Relaxed structures: CsHgBrI2

In CsHgBrI2, a fraction x of the I atoms was replaced by Cl. Every composition used one cell of 10 atoms with 4 of these sites, and the atoms and the lattice relaxed.

CsHgBrI2 (P21/m), relaxed in r2SCAN (VASP):
{"group": "P2_1/m", "cell": {"a": 8.302, "b": 6.922, "c": 8.551, "beta": 106.7}, "sites": [["Br", "2e", 0.4067, 0.25, 0.3644], ["Cs", "2e", 0.196, 0.75, 0.3043], ["Hg", "2e", 0.411, 0.75, 0.8391], ["I", "2e", 0.0673, 0.75, 0.7413], ["I", "2e", 0.3936, 0.25, 0.8381]]}

CsHgBrI2 (P21/m), relaxed in PBEsol (VASP):
{"group": "P2_1/m", "cell": {"a": 8.128, "b": 6.712, "c": 8.486, "beta": 105.46}, "sites": [["Br", "2e", 0.4004, 0.25, 0.3714], ["Cs", "2e", 0.1976, 0.75, 0.3132], ["Hg", "2e", 0.4127, 0.75, 0.8352], ["I", "2e", 0.0653, 0.75, 0.735], ["I", "2e", 0.3993, 0.25, 0.842]]}

CsHgBrI2 (P21/m), relaxed in GAM (VASP):
{"group": "P2_1/m", "cell": {"a": 8.3, "b": 7.218, "c": 8.791, "beta": 105.99}, "sites": [["Br", "2e", 0.4084, 0.25, 0.3712], ["Cs", "2e", 0.1914, 0.75, 0.3063], ["Hg", "2e", 0.4138, 0.75, 0.8405], ["I", "2e", 0.0641, 0.75, 0.7449], ["I", "2e", 0.391, 0.25, 0.841]]}

Cs2Hg2Br2I3Cl (Pm), relaxed in PBEsol (VASP):
{"group": "Pm", "cell": {"a": 7.913, "b": 6.6, "c": 8.652, "beta": 106.84}, "sites": [["Br", "1a", 0.4098, 0, 0.3827], ["Br", "1b", 0.6136, 0.5, 0.6471], ["Cl", "1b", 0.0846, 0.5, 0.7022], ["Cs", "1a", 0.84, 0, 0.6944], ["Cs", "1b", 0.1885, 0.5, 0.3438], ["Hg", "1a", 0.57, 0, 0.1602], ["Hg", "1b", 0.4072, 0.5, 0.8316], ["I", "1a", 0.3857, 0, 0.8348], ["I", "1a", 0.9306, 0, 0.2462], ["I", "1b", 0.57, 0.5, 0.1571]]}

Cs2Hg2Br2I3Cl (Pm), relaxed in GAM (VASP):
{"group": "Pm", "cell": {"a": 8.06, "b": 7.027, "c": 9.071, "beta": 107.84}, "sites": [["Br", "1a", 0.4316, 0, 0.3835], ["Br", "1b", 0.6133, 0.5, 0.661], ["Cl", "1b", 0.0811, 0.5, 0.6926], ["Cs", "1a", 0.8392, 0, 0.7172], ["Cs", "1b", 0.1826, 0.5, 0.3454], ["Hg", "1a", 0.5762, 0, 0.1575], ["Hg", "1b", 0.4049, 0.5, 0.8387], ["I", "1a", 0.3683, 0, 0.8391], ["I", "1a", 0.9365, 0, 0.206], ["I", "1b", 0.5662, 0.5, 0.1589]]}

Cs2Hg2Br2I3Cl (Pm), relaxed in HSE06 (VASP) (doubtful: it relaxed to a cell whose proportions differ from the given one's by over 8%):
{"group": "Pm", "cell": {"a": 8.023, "b": 6.764, "c": 9.553, "beta": 109.75}, "sites": [["Br", "1a", 0.4613, 0, 0.3681], ["Br", "1b", 0.6035, 0.5, 0.6882], ["Cl", "1b", 0.0753, 0.5, 0.6761], ["Cs", "1a", 0.8262, 0, 0.7306], ["Cs", "1b", 0.2062, 0.5, 0.3592], ["Hg", "1a", 0.5878, 0, 0.1526], ["Hg", "1b", 0.3865, 0.5, 0.8406], ["I", "1a", 0.3648, 0, 0.8555], ["I", "1a", 0.9403, 0, 0.1877], ["I", "1b", 0.548, 0.5, 0.1416]]}

CsHgBrICl (P21/m), relaxed in PBEsol (VASP):
{"group": "P2_1/m", "cell": {"a": 7.794, "b": 6.459, "c": 8.953, "beta": 111.26}, "sites": [["Br", "2e", 0.0598, 0.75, 0.6862], ["Cl", "2e", 0.404, 0.25, 0.3429], ["Cs", "2e", 0.1898, 0.75, 0.3322], ["Hg", "2e", 0.4125, 0.75, 0.8337], ["I", "2e", 0.4048, 0.25, 0.8397]]}

CsHgBrICl (P21/m), relaxed in GAM (VASP):
{"group": "P2_1/m", "cell": {"a": 7.927, "b": 6.871, "c": 9.197, "beta": 110.54}, "sites": [["Br", "2e", 0.0592, 0.75, 0.6887], ["Cl", "2e", 0.4084, 0.25, 0.3461], ["Cs", "2e", 0.1925, 0.75, 0.3302], ["Hg", "2e", 0.4115, 0.75, 0.8358], ["I", "2e", 0.3981, 0.25, 0.8429]]}

CsHgBrICl (P21/m), relaxed in HSE06 (VASP):
{"group": "P2_1/m", "cell": {"a": 7.911, "b": 6.683, "c": 9.417, "beta": 110.42}, "sites": [["Br", "2e", 0.0698, 0.75, 0.6895], ["Cl", "2e", 0.4128, 0.25, 0.3374], ["Cs", "2e", 0.1946, 0.75, 0.3406], ["Hg", "2e", 0.4131, 0.75, 0.8379], ["I", "2e", 0.4149, 0.25, 0.8547]]}

Cs2Hg2Br2ICl3 (Pm), relaxed in r2SCAN (VASP):
{"group": "Pm", "cell": {"a": 7.902, "b": 6.449, "c": 8.275, "beta": 106.77}, "sites": [["Br", "1a", 0.9289, 0, 0.2689], ["Br", "1b", 0.0726, 0.5, 0.7394], ["Cl", "1a", 0.3981, 0, 0.3537], ["Cl", "1a", 0.4258, 0, 0.8522], ["Cl", "1b", 0.5875, 0.5, 0.6294], ["Cs", "1a", 0.7986, 0, 0.691], ["Cs", "1b", 0.1785, 0.5, 0.3087], ["Hg", "1a", 0.5869, 0, 0.1622], ["Hg", "1b", 0.4106, 0.5, 0.831], ["I", "1b", 0.6125, 0.5, 0.1635]]}

Cs2Hg2Br2ICl3 (Pm), relaxed in PBEsol (VASP):
{"group": "Pm", "cell": {"a": 7.761, "b": 6.287, "c": 8.616, "beta": 106.5}, "sites": [["Br", "1a", 0.9313, 0, 0.2968], ["Br", "1b", 0.0694, 0.5, 0.719], ["Cl", "1a", 0.3974, 0, 0.3466], ["Cl", "1a", 0.4416, 0, 0.8634], ["Cl", "1b", 0.5856, 0.5, 0.6326], ["Cs", "1a", 0.7883, 0, 0.6709], ["Cs", "1b", 0.1856, 0.5, 0.3281], ["Hg", "1a", 0.5887, 0, 0.1603], ["Hg", "1b", 0.4106, 0.5, 0.8316], ["I", "1b", 0.6014, 0.5, 0.1506]]}

Cs2Hg2Br2ICl3 (Pm), relaxed in GAM (VASP):
{"group": "Pm", "cell": {"a": 7.891, "b": 6.593, "c": 8.885, "beta": 105.39}, "sites": [["Br", "1a", 0.9339, 0, 0.2984], ["Br", "1b", 0.0663, 0.5, 0.7217], ["Cl", "1a", 0.3993, 0, 0.347], ["Cl", "1a", 0.439, 0, 0.8696], ["Cl", "1b", 0.582, 0.5, 0.6291], ["Cs", "1a", 0.7802, 0, 0.6718], ["Cs", "1b", 0.1891, 0.5, 0.328], ["Hg", "1a", 0.5936, 0, 0.1606], ["Hg", "1b", 0.4073, 0.5, 0.8321], ["I", "1b", 0.6094, 0.5, 0.1417]]}

Cs2Hg2Br2ICl3 (Pm), relaxed in HSE06 (VASP) (doubtful: it relaxed to a cell whose proportions differ from the given one's by over 8%):
{"group": "Pm", "cell": {"a": 7.931, "b": 6.472, "c": 9.157, "beta": 106.94}, "sites": [["Br", "1a", 0.9247, 0, 0.3058], ["Br", "1b", 0.0759, 0.5, 0.7135], ["Cl", "1a", 0.4032, 0, 0.3302], ["Cl", "1a", 0.46, 0, 0.8768], ["Cl", "1b", 0.5752, 0.5, 0.6446], ["Cs", "1a", 0.7756, 0, 0.6606], ["Cs", "1b", 0.1904, 0.5, 0.3364], ["Hg", "1a", 0.5934, 0, 0.157], ["Hg", "1b", 0.4093, 0.5, 0.8369], ["I", "1b", 0.5923, 0.5, 0.1381]]}

CsHgBrCl2 (P21/m), relaxed in r2SCAN (VASP):
{"group": "P2_1/m", "cell": {"a": 7.893, "b": 6.2, "c": 7.919, "beta": 104.5}, "sites": [["Br", "2e", 0.0814, 0.75, 0.7744], ["Cl", "2e", 0.3991, 0.25, 0.3712], ["Cl", "2e", 0.4187, 0.25, 0.8523], ["Cs", "2e", 0.1888, 0.75, 0.2944], ["Hg", "2e", 0.4143, 0.75, 0.8308]]}

CsHgBrCl2 (P21/m), relaxed in PBEsol (VASP):
{"group": "P2_1/m", "cell": {"a": 7.784, "b": 6.103, "c": 7.896, "beta": 104.24}, "sites": [["Br", "2e", 0.0767, 0.75, 0.7672], ["Cl", "2e", 0.3999, 0.25, 0.373], ["Cl", "2e", 0.4223, 0.25, 0.8539], ["Cs", "2e", 0.1917, 0.75, 0.2972], ["Hg", "2e", 0.4131, 0.75, 0.8313]]}

CsHgBrCl2 (P21/m), relaxed in HSE06 (VASP) (doubtful: it relaxed to a cell whose proportions differ from the given one's by over 8%):
{"group": "P2_1/m", "cell": {"a": 8.001, "b": 6.203, "c": 8.909, "beta": 105.51}, "sites": [["Br", "2e", 0.0794, 0.75, 0.7221], ["Cl", "2e", 0.4163, 0.25, 0.3457], ["Cl", "2e", 0.4534, 0.25, 0.8751], ["Cs", "2e", 0.207, 0.75, 0.332], ["Hg", "2e", 0.4076, 0.75, 0.8428]]}
